Relaxed structures: Pd2Pt4Ge3

In Pd2Pt4Ge3, a fraction x of the Pd atoms was replaced by Ni. Every composition used one cell of 9 atoms with 2 of these sites, and the atoms and the lattice relaxed.

Ni2Pt4Ge3 (Amm2), unstable to distortion according to a learned potential, relaxed in PBE (VASP):
{"group": "Amm2", "cell": {"a": 3.366, "b": 11.788, "c": 6.763}, "sites": [["Ge", "2b", 0.5, 0, 0.0002], ["Ge", "4d", 0, 0.164, 0.5006], ["Ni", "4e", 0.5, 0.1892, 0.1892], ["Pt", "2a", 0, 0, 0.2719], ["Pt", "2b", 0.5, 0, 0.6205], ["Pt", "4d", 0, 0.1482, 0.8639]]}
